Relaxed structures: Ba2IrAl

In Ba2IrAl, every Ir atom was replaced by Co, Ni or Ag. Each began in the structure of Ba2IrAl, and the atoms and the lattice relaxed within its symmetry.

Ba2IrAl (R3m), relaxed in PBEsol (our DFT code):
{"group": "R3m", "cell": {"a": 4.343, "c": 25.829}, "sites": [["Al", "3a", 0, 0, 0.7517], ["Ba", "3a", 0, 0, 0.0002], ["Ba", "3a", 0, 0, 0.1699], ["Ir", "3a", 0, 0, 0.4179]]}

Ba2IrAl (R3m), relaxed in LDA (GPAW):
{"group": "R3m", "cell": {"a": 4.297, "c": 25.471}, "sites": [["Al", "3a", 0, 0, 0.7518], ["Ba", "3a", 0, 0, 0.1715], ["Ba", "3a", 0, 0, 0.9986], ["Ir", "3a", 0, 0, 0.4179]]}

Ba2IrAl (R3m), relaxed in SOGGA (VASP):
{"group": "R3m", "cell": {"a": 4.338, "c": 25.658}, "sites": [["Al", "3a", 0, 0, 0.7517], ["Ba", "3a", 0, 0, 0.0003], ["Ba", "3a", 0, 0, 0.1698], ["Ir", "3a", 0, 0, 0.4179]]}

Ba2CoAl (R3m), relaxed in LDA (GPAW):
{"group": "R3m", "cell": {"a": 4.185, "c": 25.444}, "sites": [["Al", "3a", 0, 0, 0.2482], ["Ba", "3a", 0, 0, 0.0021], ["Ba", "3a", 0, 0, 0.8278], ["Co", "3a", 0, 0, 0.5821]]}

Ba2CoAl (R3m), relaxed in SOGGA (VASP):
{"group": "R3m", "cell": {"a": 4.233, "c": 25.726}, "sites": [["Al", "3a", 0, 0, 0.7517], ["Ba", "3a", 0, 0, 0.1708], ["Ba", "3a", 0, 0, 0.9993], ["Co", "3a", 0, 0, 0.4179]]}

Ba2CoAl (R3m), relaxed in HSE06 (our DFT code):
{"group": "R3m", "cell": {"a": 4.287, "c": 27.06}, "sites": [["Al", "3a", 0, 0, 0.2483], ["Ba", "3a", 0, 0, 0.8314], ["Ba", "3a", 0, 0, 0.9981], ["Co", "3a", 0, 0, 0.5824]]}

Ba2NiAl (R3m), relaxed in PBEsol (our DFT code):
{"group": "R3m", "cell": {"a": 4.314, "c": 25.837}, "sites": [["Al", "3a", 0, 0, 0.2484], ["Ba", "3a", 0, 0, 0.8303], ["Ba", "3a", 0, 0, 0.9998], ["Ni", "3a", 0, 0, 0.5817]]}

Ba2NiAl (R3m), relaxed in SOGGA (VASP):
{"group": "R3m", "cell": {"a": 4.306, "c": 25.714}, "sites": [["Al", "3a", 0, 0, 0.2484], ["Ba", "3a", 0, 0, 0.8302], ["Ba", "3a", 0, 0, 0.9999], ["Ni", "3a", 0, 0, 0.5817]]}

Ba2AgAl (R3m), relaxed in PBEsol (our DFT code):
{"group": "R3m", "cell": {"a": 4.71, "c": 24.978}, "sites": [["Ag", "3a", 0, 0, 0.5817], ["Al", "3a", 0, 0, 0.2485], ["Ba", "3a", 0, 0, 0.8316], ["Ba", "3a", 0, 0, 0.9986]]}

Ba2AgAl (R3m), relaxed in SOGGA (VASP):
{"group": "R3m", "cell": {"a": 4.697, "c": 24.81}, "sites": [["Ag", "3a", 0, 0, 0.5817], ["Al", "3a", 0, 0, 0.2485], ["Ba", "3a", 0, 0, 0.8312], ["Ba", "3a", 0, 0, 0.9989]]}

Ba2NiAl (R3m), held on the lattice of Ba2IrAl, relaxed in PBEsol (our DFT code):
{"group": "R3m", "cell": {"a": 4.343, "c": 25.83}, "sites": [["Al", "3a", 0, 0, 0.2484], ["Ba", "3a", 0, 0, 0.8311], ["Ba", "3a", 0, 0, 0.9991], ["Ni", "3a", 0, 0, 0.5818]]}

Ba2NiAl (R3m), held on the lattice of Ba2IrAl, relaxed in SOGGA (VASP):
{"group": "R3m", "cell": {"a": 4.338, "c": 25.656}, "sites": [["Al", "3a", 0, 0, 0.2484], ["Ba", "3a", 0, 0, 0.831], ["Ba", "3a", 0, 0, 0.9992], ["Ni", "3a", 0, 0, 0.5818]]}

Ba2NiAl (R3m), held on the lattice of Ba2IrAl, relaxed in r2SCAN (our DFT code):
{"group": "R3m", "cell": {"a": 4.361, "c": 27.204}, "sites": [["Al", "3a", 0, 0, 0.2484], ["Ba", "3a", 0, 0, 0.8317], ["Ba", "3a", 0, 0, 0.9985], ["Ni", "3a", 0, 0, 0.5817]]}
